Ta2ZnC (R3m)

This crystal was derived from Hf2GaC (R3m) by replacing Ga by In, then replacing Hf by Ta, then replacing In by Zn.

r2SCAN: meta-GGA DFT (our DFT code), gave the structure
HSE06: hybrid DFT (our DFT code), relaxed for itself
RPA@r2SCAN: random-phase approximation (VASP), at the r2SCAN geometry
PET-OMat-S: machine-learned potential, relaxed for itself

Computing times, on virtual CPUs of a shared Intel Xeon server
Method | k-points | One run
r2SCAN (our DFT code) | 14×14×14 | 2.9 min on 2 CPUs
HSE06 (our DFT code) | 11×11×11 | 2.3 min on 6 CPUs
RPA@r2SCAN (VASP) | n/a | not given
PET-OMat-S | n/a | under 1 s on 1 CPU
One run is the wall time to compute the 4-atom cell from scratch, at fixed geometry with those k-points, plus any analysis of its bands, orbitals and charges, which differs between methods. The RPA's time for a cell covers about twenty starts of its program, on the primitive cell and several k-meshes, which count as one run.

The formation energy's elemental references include diamond-cubic C. The RPA's numerical error is about 5 meV per atom in a crystal with a clear gap and 15 in one without, or at times three times that, so it doesn't resolve smaller differences. The Fermi velocity is from interpolated bands, which at times puts it 10 to 20% too low. HSE06 tends to make a metal's bands too wide and its moments too large, so a GGA is often nearer to measurement. The density of states is a broadened average over interpolated bands, and can be 20% or more from the value at the Fermi level itself.

The crystal is trigonal (R3m). Its primitive cell in extended XYZ format, in Å:
4
Lattice="3.0891 0 0 -1.5446 -2.6753 0 0 1.7835 -6.8936" pbc="T T T"
C 1.545 0.892 -5.703
Zn 0 -1.784 -2.233
Ta 0 0 -0.029
Ta 0 0 -4.463

Property | r2SCAN | HSE06 | RPA@r2SCAN | PET-OMat-S
Formation energy (eV/atom) | −0.442 | −0.479 | −0.436 | −0.395
Volume per atom (Å³) | 14.24 | 14.33 | n/a | 14.59
Bulk modulus (GPa) | n/a | n/a | n/a | 161
Density of states at E_F (states/eV per atom) | 0.34 | 0.28 | n/a | n/a
Highest phonon at Γ (cm⁻¹) | 684 | 706 | n/a | 675
Mean Fermi velocity (10⁵ m/s) | 3.4 | 3.9 | n/a | n/a

It has no band gap in r2SCAN, and the states at the Fermi level are mainly Ta d. It has none in HSE06 either.

At 0 K, r2SCAN finds no imaginary vibration at the zone centre.